Relaxed structures: CaBeTiPb2

In CaBeTiPb2, every Ca atom was replaced by Sr, Cd or Eu. Each began in the structure of CaBeTiPb2, and the atoms and the lattice relaxed within its symmetry.

SrBeTiPb2 (P4/nmm), held on the lattice of CaBeTiPb2, spin-polarized, relaxed in PBE (VASP):
{"group": "P4/nmm", "origin": 2, "cell": {"a": 4.494, "c": 11.739}, "sites": [["Be", "2c", 0.25, 0.25, 0.8707], ["Pb", "2a", 0.25, 0.75, 0], ["Pb", "2c", 0.25, 0.25, 0.6574], ["Sr", "2c", 0.25, 0.25, 0.2383], ["Ti", "2b", 0.25, 0.75, 0.5]]}
